Relaxed structures: LiCaAgAl

In LiCaAgAl, every Ag atom was replaced by Cu, Au or Hg. Each began in the structure of LiCaAgAl, and the atoms and the lattice relaxed within its symmetry.

LiCaCuAl (F-43m), held on the lattice of LiCaAgAl, relaxed in PBEsol (Quantum ESPRESSO):
{"group": "F-43m", "cell": {"a": 6.751}, "sites": [["Al", "4b", 0, 0, 0.5], ["Ca", "4d", 0.25, 0.25, 0.75], ["Cu", "4c", 0.25, 0.25, 0.25], ["Li", "4a", 0, 0, 0]]}
